Relaxed structures: V3CrC4

In V3CrC4, every Cr atom was replaced by Mo or W. Each began in the structure of V3CrC4, and the atoms and the lattice relaxed within its symmetry.

V3CrC4 (P4/mmm), relaxed in r2SCAN (our DFT code):
{"group": "P4/mmm", "cell": {"a": 2.915, "c": 8.241}, "sites": [["C", "1a", 0, 0, 0], ["C", "1b", 0, 0, 0.5], ["C", "2h", 0.5, 0.5, 0.2522], ["Cr", "1d", 0.5, 0.5, 0.5], ["V", "1c", 0.5, 0.5, 0], ["V", "2g", 0, 0, 0.2527]]}

V3CrC4 (P4/mmm), relaxed in PBEsol (our DFT code):
{"group": "P4/mmm", "cell": {"a": 2.896, "c": 8.186}, "sites": [["C", "1a", 0, 0, 0], ["C", "1b", 0, 0, 0.5], ["C", "2h", 0.5, 0.5, 0.2523], ["Cr", "1d", 0.5, 0.5, 0.5], ["V", "1c", 0.5, 0.5, 0], ["V", "2g", 0, 0, 0.2517]]}

V3CrC4 (P4/mmm), relaxed in mBEEF (VASP):
{"group": "P4/mmm", "cell": {"a": 2.904, "c": 8.236}, "sites": [["C", "1a", 0, 0, 0], ["C", "1b", 0, 0, 0.5], ["C", "2h", 0.5, 0.5, 0.2518], ["Cr", "1d", 0.5, 0.5, 0.5], ["V", "1c", 0.5, 0.5, 0], ["V", "2g", 0, 0, 0.2508]]}

V3CrC4 (P4/mmm), relaxed in HSE06 (our DFT code):
{"group": "P4/mmm", "cell": {"a": 2.889, "c": 8.166}, "sites": [["C", "1a", 0, 0, 0], ["C", "1b", 0, 0, 0.5], ["C", "2h", 0.5, 0.5, 0.2511], ["Cr", "1d", 0.5, 0.5, 0.5], ["V", "1c", 0.5, 0.5, 0], ["V", "2g", 0, 0, 0.2543]]}

V3CrC4 (P4/mmm), relaxed in HSEsol (our DFT code):
{"group": "P4/mmm", "cell": {"a": 2.872, "c": 8.117}, "sites": [["C", "1a", 0, 0, 0], ["C", "1b", 0, 0, 0.5], ["C", "2h", 0.5, 0.5, 0.2513], ["Cr", "1d", 0.5, 0.5, 0.5], ["V", "1c", 0.5, 0.5, 0], ["V", "2g", 0, 0, 0.2539]]}

V3MoC4 (P4/mmm), relaxed in PBEsol (our DFT code):
{"group": "P4/mmm", "cell": {"a": 2.961, "c": 8.335}, "sites": [["C", "1a", 0, 0, 0], ["C", "1b", 0, 0, 0.5], ["C", "2h", 0.5, 0.5, 0.2434], ["Mo", "1d", 0.5, 0.5, 0.5], ["V", "1c", 0.5, 0.5, 0], ["V", "2g", 0, 0, 0.2436]]}

V3MoC4 (P4/mmm), relaxed in mBEEF (VASP):
{"group": "P4/mmm", "cell": {"a": 2.97, "c": 8.375}, "sites": [["C", "1a", 0, 0, 0], ["C", "1b", 0, 0, 0.5], ["C", "2h", 0.5, 0.5, 0.2438], ["Mo", "1d", 0.5, 0.5, 0.5], ["V", "1c", 0.5, 0.5, 0], ["V", "2g", 0, 0, 0.2447]]}

V3MoC4 (P4/mmm), relaxed in HSE06 (our DFT code):
{"group": "P4/mmm", "cell": {"a": 2.953, "c": 8.335}, "sites": [["C", "1a", 0, 0, 0], ["C", "1b", 0, 0, 0.5], ["C", "2h", 0.5, 0.5, 0.2429], ["Mo", "1d", 0.5, 0.5, 0.5], ["V", "1c", 0.5, 0.5, 0], ["V", "2g", 0, 0, 0.2436]]}

V3MoC4 (P4/mmm), relaxed in HSEsol (our DFT code):
{"group": "P4/mmm", "cell": {"a": 2.937, "c": 8.288}, "sites": [["C", "1a", 0, 0, 0], ["C", "1b", 0, 0, 0.5], ["C", "2h", 0.5, 0.5, 0.2429], ["Mo", "1d", 0.5, 0.5, 0.5], ["V", "1c", 0.5, 0.5, 0], ["V", "2g", 0, 0, 0.2439]]}

V3WC4 (P4/mmm), relaxed in PBEsol (our DFT code):
{"group": "P4/mmm", "cell": {"a": 2.969, "c": 8.333}, "sites": [["C", "1a", 0, 0, 0], ["C", "1b", 0, 0, 0.5], ["C", "2h", 0.5, 0.5, 0.2439], ["V", "1c", 0.5, 0.5, 0], ["V", "2g", 0, 0, 0.2417], ["W", "1d", 0.5, 0.5, 0.5]]}

V3WC4 (P4/mmm), relaxed in mBEEF (VASP):
{"group": "P4/mmm", "cell": {"a": 2.973, "c": 8.363}, "sites": [["C", "1a", 0, 0, 0], ["C", "1b", 0, 0, 0.5], ["C", "2h", 0.5, 0.5, 0.2446], ["V", "1c", 0.5, 0.5, 0], ["V", "2g", 0, 0, 0.242], ["W", "1d", 0.5, 0.5, 0.5]]}

V3WC4 (P4/mmm), relaxed in HSE06 (our DFT code):
{"group": "P4/mmm", "cell": {"a": 2.957, "c": 8.362}, "sites": [["C", "1a", 0, 0, 0], ["C", "1b", 0, 0, 0.5], ["C", "2h", 0.5, 0.5, 0.2433], ["V", "1c", 0.5, 0.5, 0], ["V", "2g", 0, 0, 0.2413], ["W", "1d", 0.5, 0.5, 0.5]]}

V3WC4 (P4/mmm), relaxed in HSEsol (our DFT code):
{"group": "P4/mmm", "cell": {"a": 2.941, "c": 8.315}, "sites": [["C", "1a", 0, 0, 0], ["C", "1b", 0, 0, 0.5], ["C", "2h", 0.5, 0.5, 0.2432], ["V", "1c", 0.5, 0.5, 0], ["V", "2g", 0, 0, 0.2416], ["W", "1d", 0.5, 0.5, 0.5]]}

V3MoC4 (P4/mmm), held on the lattice of V3CrC4, relaxed in r2SCAN (our DFT code):
{"group": "P4/mmm", "cell": {"a": 2.915, "c": 8.241}, "sites": [["C", "1a", 0, 0, 0], ["C", "1b", 0, 0, 0.5], ["C", "2h", 0.5, 0.5, 0.2431], ["Mo", "1d", 0.5, 0.5, 0.5], ["V", "1c", 0.5, 0.5, 0], ["V", "2g", 0, 0, 0.2437]]}

V3MoC4 (P4/mmm), held on the lattice of V3CrC4, relaxed in PBEsol (our DFT code):
{"group": "P4/mmm", "cell": {"a": 2.896, "c": 8.186}, "sites": [["C", "1a", 0, 0, 0], ["C", "1b", 0, 0, 0.5], ["C", "2h", 0.5, 0.5, 0.2432], ["Mo", "1d", 0.5, 0.5, 0.5], ["V", "1c", 0.5, 0.5, 0], ["V", "2g", 0, 0, 0.2444]]}

V3MoC4 (P4/mmm), held on the lattice of V3CrC4, relaxed in mBEEF (VASP):
{"group": "P4/mmm", "cell": {"a": 2.904, "c": 8.236}, "sites": [["C", "1a", 0, 0, 0], ["C", "1b", 0, 0, 0.5], ["C", "2h", 0.5, 0.5, 0.2437], ["Mo", "1d", 0.5, 0.5, 0.5], ["V", "1c", 0.5, 0.5, 0], ["V", "2g", 0, 0, 0.248]]}

V3MoC4 (P4/mmm), held on the lattice of V3CrC4, relaxed in HSE06 (our DFT code):
{"group": "P4/mmm", "cell": {"a": 2.889, "c": 8.165}, "sites": [["C", "1a", 0, 0, 0], ["C", "1b", 0, 0, 0.5], ["C", "2h", 0.5, 0.5, 0.2428], ["Mo", "1d", 0.5, 0.5, 0.5], ["V", "1c", 0.5, 0.5, 0], ["V", "2g", 0, 0, 0.2446]]}

V3MoC4 (P4/mmm), held on the lattice of V3CrC4, relaxed in HSEsol (our DFT code):
{"group": "P4/mmm", "cell": {"a": 2.872, "c": 8.117}, "sites": [["C", "1a", 0, 0, 0], ["C", "1b", 0, 0, 0.5], ["C", "2h", 0.5, 0.5, 0.2427], ["Mo", "1d", 0.5, 0.5, 0.5], ["V", "1c", 0.5, 0.5, 0], ["V", "2g", 0, 0, 0.2448]]}
